Monoclinic SnV3O7 from first principles

The starting structure is that of PbTi3O7 (P21/m), with Ti replaced by V, and Pb replaced by Sn.

VASP relaxed the atoms and the lattice in PBE+U, with PBE PAW potentials (O, V_pv, Sn_d), a 520 eV cutoff, Gaussian smearing of 0.05 eV, U = 3.25 eV on V d and 4×6×2 k-points along the computed cell's own vectors. r2SCAN was run once at that geometry, with no U, from the same starting spins. The spins are collinear and spin–orbit coupling is left out, so no moment has an orbital part. An atom's moment is the part within a sphere round it, so the atoms' moments needn't add up to the cell's. In a test, such moments on V to Ni lay typically 0.2 to 0.4 μB from measured ordered moments. In a test, a search of spin orders like the one below ended with antiparallel spins for three in four known antiferromagnets, and with parallel ones for seven in eight ferromagnets.

Computing times, on virtual CPUs of a shared Intel Xeon server
Method | k-points | Work | Runs | Total CPU time
PBE+U (VASP) | 4×6×2 | 1 cell of 22 atoms, relaxed | 5 | 3.1 h
r2SCAN (VASP) | 4×6×2 | 1 cell of 22 atoms, fixed geometry | 1 | 78 min
A total includes any relaxation, mostly from another method's geometry, and further runs for band edges, spin states, other properties or references, whose cells and meshes can differ.

The PBE+U formation energy is against the pure elements, each relaxed by the same method but with no U on V. It includes the fitted corrections of Wang et al. (2021) that the Materials Project uses: −0.687 eV for each O and −1.700 eV for each V. In a test on known compounds, such values lay typically 0.05 eV per atom from measured enthalpies, and over 0.18 in one case of ten. It doesn't show whether the crystal is stable against other compounds.

The crystal is monoclinic (P21/m). Its 22-atom cell in POSCAR format:
SnV3O7
1.0
6.5252 0 -0.0199
0 3.8267 0
-1.5373 0 10.7899
O V Sn
14 6 2
Direct
0.4828 0.75 0.0725
0.5172 0.25 0.9275
0.7418 0.75 0.3763
0.2582 0.25 0.6237
0.3597 0.75 0.4823
0.6403 0.25 0.5177
0.8352 0.75 0.9461
0.1648 0.25 0.0539
0.9552 0.75 0.6232
0.0448 0.25 0.3768
0.565 0.75 0.7141
0.435 0.25 0.2859
0.249 0.75 0.829
0.751 0.25 0.171
0.553 0.75 0.9034
0.447 0.25 0.0966
0.7014 0.75 0.5603
0.2986 0.25 0.4397
0.2783 0.75 0.6568
0.7217 0.25 0.3432
0.9752 0.75 0.1455
0.0248 0.25 0.8545

Spin moments in μB, in the same order of atoms:
PBE+U: −0.03 −0.03 −0.06 −0.06 0.00 0.00 −0.06 −0.06 −0.11 −0.11 −0.04 −0.04 −0.04 −0.04 1.07 1.07 1.08 1.08 1.09 1.09 −0.01 −0.01
r2SCAN: −0.03 −0.03 −0.06 −0.06 0.00 0.00 −0.07 −0.07 −0.14 −0.14 −0.07 −0.07 −0.04 −0.04 1.06 1.06 1.04 1.04 1.18 1.18 −0.02 −0.02

Property | Method and value
Net spin moment of the 22-atom cell | PBE+U gives 6.00 μB, r2SCAN gives 6.00 μB
Formation energy | PBE+U gives −2.291 eV/atom
Volume | PBE+U gives 12.24 Å³ per atom

In PBE+U the state given has parallel spins, and a gap at the computed k-points. Its spins started with sizes of 3 μB on V. The crystal was first relaxed from a start with parallel spins, and two other patterns of signs were then tried at that geometry. The first state is the one given. The nearest other had antiparallel spins that cancel, and lay 12 meV per atom of V above it. An order that wasn't tried may lie lower. The relaxation kept the symmetry of the atoms and their starting spins. Any distortions of under 0.02 Å were then averaged out.